Relaxed structures: Mo2PtC

Films of Mo2PtC with (10-10) faces were cut to different thicknesses. Each has the bulk's composition, and bare surfaces. Indices refer to the conventional cell of the ordered crystal (P-3m1). The in-plane lattice was held at the bulk's, and all atoms relaxed.

Mo2PtC (P-3m1), relaxed in r2SCAN+SOC:
{"group": "P-3m1", "cell": {"a": 2.912, "c": 7.049}, "sites": [["C", "1b", 0, 0, 0.5], ["Mo", "2d", "1/3", "2/3", 0.6814], ["Pt", "1a", 0, 0, 0]]}

The (10-10) surface of Mo2PtC (P-3m1), 5.0 Å film, relaxed in r2SCAN:
8
Lattice="2.9111 0 0 0 7.056 0 0 0 17.1845" pbc="T T F"
Mo 0 4.869 6.738
C 1.456 3.509 7.207
Pt 1.456 7.032 7.422
Mo 0 2.3 8.105
Mo 1.456 4.756 9.079
Pt 0 0.024 9.763
C 0 3.547 9.978
Mo 1.456 2.187 10.446

The (10-10) surface of Mo2PtC (P-3m1), 5.0 Å film, relaxed in PBEsol:
8
Lattice="2.9024 0 0 0 6.9877 0 0 0 17.1845" pbc="T T F"
Mo 0 4.811 6.727
C 1.451 3.469 7.207
Pt 1.451 6.955 7.437
Mo 0 2.277 8.114
Mo 1.451 4.71 9.071
Pt 0 0.033 9.748
C 0 3.519 9.977
Mo 1.451 2.177 10.458

The (10-10) surface of Mo2PtC (P-3m1), 5.0 Å film, relaxed in r2SCAN+SOC:
8
Lattice="2.9115 0 0 0 7.0489 0 0 0 17.1845" pbc="T T F"
Mo 0 4.866 6.738
C 1.456 3.508 7.207
Pt 1.456 7.03 7.428
Mo 0 2.296 8.103
Mo 1.456 4.753 9.081
Pt 0 0.018 9.756
C 0 3.54 9.977
Mo 1.456 2.183 10.447

The (10-10) surface of Mo2PtC (P-3m1), 7.5 Å film, relaxed in r2SCAN:
12
Lattice="2.9111 0 0 0 7.056 0 0 0 19.6952" pbc="T T F"
Mo 0 4.888 6.705
C 1.456 3.527 7.153
Pt 1.456 0.021 7.514
Mo 0 2.347 8.054
Mo 1.456 4.815 9.022
Pt 0 0 9.848
C 0 3.528 9.848
Mo 1.456 2.241 10.673
Mo 0 4.709 11.641
Pt 1.456 7.035 12.181
C 1.456 3.529 12.542
Mo 0 2.168 12.99

The (10-10) surface of Mo2PtC (P-3m1), 7.5 Å film, relaxed in PBEsol:
12
Lattice="2.9024 0 0 0 6.9877 0 0 0 19.6952" pbc="T T F"
Mo 0 4.844 6.703
C 1.451 3.495 7.16
Pt 1.451 0.021 7.529
Mo 0 2.328 8.068
Mo 1.451 4.762 9.019
Pt 0 0 9.848
C 0 3.494 9.848
Mo 1.451 2.225 10.676
Mo 0 4.66 11.627
Pt 1.451 6.967 12.166
C 1.451 3.492 12.536
Mo 0 2.143 12.992

The (10-10) surface of Mo2PtC (P-3m1), 7.5 Å film, relaxed in r2SCAN+SOC:
12
Lattice="2.9115 0 0 0 7.0489 0 0 0 19.6952" pbc="T T F"
Mo 0 4.89 6.703
C 1.456 3.528 7.154
Pt 1.456 0.024 7.517
Mo 0 2.345 8.054
Mo 1.456 4.812 9.023
Pt 0 0 9.848
C 0 3.524 9.848
Mo 1.456 2.237 10.672
Mo 0 4.704 11.641
Pt 1.456 7.025 12.178
C 1.456 3.521 12.541
Mo 0 2.159 12.992

The (10-10) surface of Mo2PtC (P-3m1), 10.0 Å film, relaxed in r2SCAN:
16
Lattice="2.9111 0 0 0 7.056 0 0 0 22.2059" pbc="T T F"
Mo 0 4.942 6.682
C 1.456 3.563 7.121
Pt 1.456 0.047 7.559
Mo 0 2.384 8.034
Mo 1.456 4.811 9.009
C 0 3.506 9.8
Pt 0 0.021 9.937
Mo 1.456 2.245 10.661
Mo 0 4.811 11.545
Pt 1.456 7.035 12.269
C 1.456 3.55 12.406
Mo 0 2.245 13.197
Mo 1.456 4.672 14.172
Pt 0 7.009 14.647
C 0 3.493 15.085
Mo 1.456 2.114 15.523

The (10-10) surface of Mo2PtC (P-3m1), 10.0 Å film, relaxed in PBEsol:
16
Lattice="2.9024 0 0 0 6.9877 0 0 0 22.2059" pbc="T T F"
Mo 0 4.899 6.689
C 1.451 3.531 7.129
Pt 1.451 0.051 7.577
Mo 0 2.368 8.05
Mo 1.451 4.759 9.011
C 0 3.477 9.808
Pt 0 0.023 9.94
Mo 1.451 2.233 10.667
Mo 0 4.754 11.539
Pt 1.451 6.965 12.266
C 1.451 3.511 12.398
Mo 0 2.229 13.195
Mo 1.451 4.619 14.156
Pt 0 6.937 14.628
C 0 3.456 15.077
Mo 1.451 2.088 15.517

The (10-10) surface of Mo2PtC (P-3m1), 10.0 Å film, relaxed in r2SCAN+SOC:
16
Lattice="2.9115 0 0 0 7.0489 0 0 0 22.2059" pbc="T T F"
Mo 0 4.939 6.684
C 1.456 3.56 7.122
Pt 1.456 0.05 7.561
Mo 0 2.381 8.034
Mo 1.456 4.81 9.01
C 0 3.505 9.8
Pt 0 0.02 9.937
Mo 1.456 2.243 10.66
Mo 0 4.806 11.546
Pt 1.456 7.029 12.269
C 1.456 3.544 12.406
Mo 0 2.239 13.196
Mo 1.456 4.668 14.172
Pt 0 6.999 14.644
C 0 3.489 15.084
Mo 1.456 2.11 15.522
